Relaxed structures: RuPt2Ni2Al5

The amount of Sn in RuPt2Ni2Al5 was varied, by putting it in place of one Al atom (site 2 of 5) in cells of 50, 20 and 10 atoms. In each cell the atoms and the lattice relaxed.

RuPt2Ni2Al5 (P4mm), relaxed in HSE06:
{"group": "P4mm", "cell": {"a": 2.995, "c": 14.591}, "sites": [["Al", "1b", 0.5, 0.5, 0.0918], ["Al", "1b", 0.5, 0.5, 0.3109], ["Al", "1b", 0.5, 0.5, 0.5007], ["Al", "1b", 0.5, 0.5, 0.691], ["Al", "1b", 0.5, 0.5, 0.9057], ["Ni", "1a", 0, 0, 0.0003], ["Ni", "1a", 0, 0, 0.5996], ["Pt", "1a", 0, 0, 0.1994], ["Pt", "1a", 0, 0, 0.7952], ["Ru", "1a", 0, 0, 0.4053]]}

RuPt2Ni2Al5 (P4mm), relaxed in HISS:
{"group": "P4mm", "cell": {"a": 2.982, "c": 14.565}, "sites": [["Al", "1b", 0.5, 0.5, 0.0916], ["Al", "1b", 0.5, 0.5, 0.3115], ["Al", "1b", 0.5, 0.5, 0.5005], ["Al", "1b", 0.5, 0.5, 0.6907], ["Al", "1b", 0.5, 0.5, 0.9058], ["Ni", "1a", 0, 0, 0.0005], ["Ni", "1a", 0, 0, 0.5995], ["Pt", "1a", 0, 0, 0.1999], ["Pt", "1a", 0, 0, 0.7947], ["Ru", "1a", 0, 0, 0.4054]]}

Sn substituting for Al (site 2 of 5) in RuPt2Ni2Al5 (P4mm), 4% Sn, relaxed in r2SCAN:
{"group": "P4", "cell": {"a": 6.752, "c": 14.561}, "sites": [["Al", "1a", 0, 0, 0.0952], ["Al", "1a", 0, 0, 0.3076], ["Al", "1a", 0, 0, 0.4935], ["Al", "1a", 0, 0, 0.9107], ["Al", "4d", 0.2002, 0.3996, 0.308], ["Al", "4d", 0.2002, 0.4, 0.0951], ["Al", "4d", 0.2007, 0.3991, 0.4956], ["Al", "4d", 0.2007, 0.3981, 0.9107], ["Al", "4d", 0.2031, 0.4038, 0.6894], ["Ni", "1b", 0.5, 0.5, 0.0026], ["Ni", "1b", 0.5, 0.5, 0.3978], ["Ni", "4d", 0.0997, 0.7003, 0.0025], ["Ni", "4d", 0.0998, 0.6991, 0.3979], ["Pt", "1b", 0.5, 0.5, 0.2034], ["Pt", "1b", 0.5, 0.5, 0.8013], ["Pt", "4d", 0.0998, 0.6997, 0.203], ["Pt", "4d", 0.1069, 0.6905, 0.8051], ["Ru", "1b", 0.5, 0.5, 0.5924], ["Ru", "4d", 0.1004, 0.6975, 0.5927], ["Sn", "1a", 0, 0, 0.6953]]}

Sn substituting for Al (site 2 of 5) in RuPt2Ni2Al5 (P4mm), 4% Sn, relaxed in PBEsol:
{"group": "P4", "cell": {"a": 6.742, "c": 14.537}, "sites": [["Al", "1a", 0, 0, 0.0952], ["Al", "1a", 0, 0, 0.3077], ["Al", "1a", 0, 0, 0.4936], ["Al", "1a", 0, 0, 0.9104], ["Al", "4d", 0.2002, 0.3996, 0.3081], ["Al", "4d", 0.2002, 0.4, 0.0951], ["Al", "4d", 0.2008, 0.399, 0.4955], ["Al", "4d", 0.2008, 0.398, 0.9106], ["Al", "4d", 0.203, 0.4035, 0.6897], ["Ni", "1b", 0.5, 0.5, 0.0025], ["Ni", "1b", 0.5, 0.5, 0.3979], ["Ni", "4d", 0.0997, 0.7004, 0.0024], ["Ni", "4d", 0.0997, 0.6991, 0.3981], ["Pt", "1b", 0.5, 0.5, 0.2033], ["Pt", "1b", 0.5, 0.5, 0.8013], ["Pt", "4d", 0.0998, 0.6997, 0.2029], ["Pt", "4d", 0.1067, 0.6904, 0.805], ["Ru", "1b", 0.5, 0.5, 0.5925], ["Ru", "4d", 0.1004, 0.6974, 0.5928], ["Sn", "1a", 0, 0, 0.6953]]}

Sn substituting for Al (site 2 of 5) in RuPt2Ni2Al5 (P4mm), 4% Sn, relaxed in HSE06:
{"group": "P4", "cell": {"a": 6.737, "c": 14.59}, "sites": [["Al", "1a", 0, 0, 0.0954], ["Al", "1a", 0, 0, 0.3081], ["Al", "1a", 0, 0, 0.4944], ["Al", "1a", 0, 0, 0.9109], ["Al", "4d", 0.2001, 0.4001, 0.0951], ["Al", "4d", 0.2002, 0.3996, 0.3085], ["Al", "4d", 0.2004, 0.3985, 0.9108], ["Al", "4d", 0.2006, 0.3993, 0.4964], ["Al", "4d", 0.2029, 0.404, 0.688], ["Ni", "1b", 0.5, 0.5, 0.0027], ["Ni", "1b", 0.5, 0.5, 0.398], ["Ni", "4d", 0.0998, 0.6993, 0.3982], ["Ni", "4d", 0.1, 0.701, 0.0023], ["Pt", "1b", 0.5, 0.5, 0.205], ["Pt", "1b", 0.5, 0.5, 0.7996], ["Pt", "4d", 0.0998, 0.6996, 0.2047], ["Pt", "4d", 0.1085, 0.6907, 0.8036], ["Ru", "1b", 0.5, 0.5, 0.5919], ["Ru", "4d", 0.1004, 0.6977, 0.5923], ["Sn", "1a", 0, 0, 0.6946]]}

Sn substituting for Al (site 2 of 5) in RuPt2Ni2Al5 (P4mm), 4% Sn, relaxed in HISS:
{"group": "P4", "cell": {"a": 6.709, "c": 14.554}, "sites": [["Al", "1a", 0, 0, 0.0951], ["Al", "1a", 0, 0, 0.3085], ["Al", "1a", 0, 0, 0.4947], ["Al", "1a", 0, 0, 0.911], ["Al", "4d", 0.2001, 0.4, 0.0949], ["Al", "4d", 0.2002, 0.3996, 0.3089], ["Al", "4d", 0.2004, 0.3987, 0.9108], ["Al", "4d", 0.2007, 0.3994, 0.4968], ["Al", "4d", 0.2029, 0.4039, 0.6875], ["Ni", "1b", 0.5, 0.5, 0.0026], ["Ni", "1b", 0.5, 0.5, 0.3981], ["Ni", "4d", 0.0998, 0.6993, 0.3983], ["Ni", "4d", 0.1, 0.7008, 0.0021], ["Pt", "1b", 0.5, 0.5, 0.2053], ["Pt", "1b", 0.5, 0.5, 0.7993], ["Pt", "4d", 0.0996, 0.6996, 0.2051], ["Pt", "4d", 0.1086, 0.6911, 0.8031], ["Ru", "1b", 0.5, 0.5, 0.5921], ["Ru", "4d", 0.1004, 0.6978, 0.5923], ["Sn", "1a", 0, 0, 0.6943]]}

Sn substituting for Al (site 2 of 5) in RuPt2Ni2Al5 (P4mm), 10% Sn, relaxed in r2SCAN:
20
Lattice="-3.0312 -3.0312 0 -3.0312 3.0312 0 3.0312 0 -14.6983" pbc="T T T"
Ni -3.031 0 -14.59
Ni 0 0 -14.59
Al -1.516 -1.516 -13.267
Al -1.516 1.516 -13.276
Pt -3.031 0 -11.715
Pt 0 0 -11.715
Al -1.516 -1.516 -10.202
Al -1.516 1.516 -10.211
Ni -3.031 0 -8.9
Ni 0 0 -8.9
Al -1.516 -1.516 -7.472
Al -1.516 1.516 -7.506
Ru -3.031 0 -6.068
Ru 0 0 -6.068
Al -1.516 -1.516 -4.593
Sn -1.516 1.516 -4.512
Pt -3.031 0 -2.79
Pt 0 0 -2.79
Al -1.516 -1.516 -1.272
Al -1.516 1.516 -1.245

Sn substituting for Al (site 2 of 5) in RuPt2Ni2Al5 (P4mm), 10% Sn, relaxed in PBEsol:
20
Lattice="-3.0268 -3.0268 0 -3.0268 3.0268 0 3.0268 0 -14.665" pbc="T T T"
Ni -3.027 0 -14.558
Ni 0 0 -14.558
Al -1.513 -1.513 -13.238
Al -1.513 1.513 -13.246
Pt -3.027 0 -11.69
Pt 0 0 -11.69
Al -1.513 -1.513 -10.178
Al -1.513 1.513 -10.187
Ni -3.027 0 -8.879
Ni 0 0 -8.879
Al -1.513 -1.513 -7.455
Al -1.513 1.513 -7.49
Ru -3.027 0 -6.053
Ru 0 0 -6.053
Al -1.513 -1.513 -4.576
Sn -1.513 1.513 -4.502
Pt -3.027 0 -2.783
Pt 0 0 -2.783
Al -1.513 -1.513 -1.271
Al -1.513 1.513 -1.244

Sn substituting for Al (site 2 of 5) in RuPt2Ni2Al5 (P4mm), 10% Sn, relaxed in HSE06:
20
Lattice="-3.0275 -3.0275 0 -3.0275 3.0275 0 3.0275 0 -14.6961" pbc="T T T"
Ni -3.028 0 -14.588
Ni 0 0 -14.588
Al -1.514 -1.514 -13.269
Al -1.514 1.514 -13.278
Pt -3.028 0 -11.693
Pt 0 0 -11.693
Al -1.514 -1.514 -10.198
Al -1.514 1.514 -10.206
Ni -3.028 0 -8.889
Ni 0 0 -8.889
Al -1.514 -1.514 -7.455
Al -1.514 1.514 -7.488
Ru -3.028 0 -6.065
Ru 0 0 -6.065
Al -1.514 -1.514 -4.606
Sn -1.514 1.514 -4.52
Pt -3.028 0 -2.82
Pt 0 0 -2.82
Al -1.514 -1.514 -1.277
Al -1.514 1.514 -1.25

Sn substituting for Al (site 2 of 5) in RuPt2Ni2Al5 (P4mm), 10% Sn, relaxed in HISS:
20
Lattice="-3.0148 -3.0148 0 -3.0148 3.0148 0 3.0148 0 -14.6608" pbc="T T T"
Ni -3.015 0 -14.56
Ni 0 0 -14.56
Al -1.507 -1.507 -13.24
Al -1.507 1.507 -13.249
Pt -3.015 0 -11.657
Pt 0 0 -11.657
Al -1.507 -1.507 -10.169
Al -1.507 1.507 -10.177
Ni -3.015 0 -8.862
Ni 0 0 -8.862
Al -1.507 1.507 -7.462
Al -1.507 -1.507 -7.43
Ru -3.015 0 -6.046
Ru 0 0 -6.046
Al -1.507 -1.507 -4.599
Sn -1.507 1.507 -4.512
Pt -3.015 0 -2.83
Pt 0 0 -2.83
Al -1.507 -1.507 -1.274
Al -1.507 1.507 -1.248

Sn substituting for Al (site 2 of 5) in RuPt2Ni2Al5 (P4mm), 20% Sn, relaxed in r2SCAN:
10
Lattice="3.0437 0 0 0 -3.0437 0 0 0 -15.0627" pbc="T T T"
Ni 0 0 -14.836
Al 1.522 -1.522 -13.553
Pt 0 0 -12.033
Al 1.522 -1.522 -10.527
Ni 0 0 -9.243
Al 1.522 -1.522 -7.807
Ru 0 0 -6.412
Sn 1.522 -1.522 -4.674
Pt 0 0 -2.589
Al 1.522 -1.522 -1.17

Sn substituting for Al (site 2 of 5) in RuPt2Ni2Al5 (P4mm), 20% Sn, relaxed in PBEsol:
10
Lattice="3.0398 0 0 0 -3.0398 0 0 0 -14.9988" pbc="T T T"
Ni 0 0 -14.784
Al 1.52 -1.52 -13.499
Pt 0 0 -11.983
Al 1.52 -1.52 -10.478
Ni 0 0 -9.195
Al 1.52 -1.52 -7.765
Ru 0 0 -6.371
Sn 1.52 -1.52 -4.643
Pt 0 0 -2.598
Al 1.52 -1.52 -1.176

Sn substituting for Al (site 2 of 5) in RuPt2Ni2Al5 (P4mm), 20% Sn, relaxed in HSE06:
10
Lattice="3.0468 0 0 0 -3.0468 0 0 0 -14.9887" pbc="T T T"
Ni 0 0 -14.755
Al 1.523 -1.523 -13.487
Pt 0 0 -11.972
Al 1.523 -1.523 -10.478
Ni 0 0 -9.206
Al 1.523 -1.523 -7.751
Ru 0 0 -6.381
Sn 1.523 -1.523 -4.655
Pt 0 0 -2.579
Al 1.523 -1.523 -1.174

Sn substituting for Al (site 2 of 5) in RuPt2Ni2Al5 (P4mm), 20% Sn, relaxed in HISS:
10
Lattice="3.0318 0 0 0 -3.0318 0 0 0 -14.9462" pbc="T T T"
Ni 0 0 -14.717
Al 1.516 -1.516 -13.451
Pt 0 0 -11.935
Al 1.516 -1.516 -10.443
Ni 0 0 -9.176
Al 1.516 -1.516 -7.722
Ru 0 0 -6.354
Sn 1.516 -1.516 -4.645
Pt 0 0 -2.59
Al 1.516 -1.516 -1.171
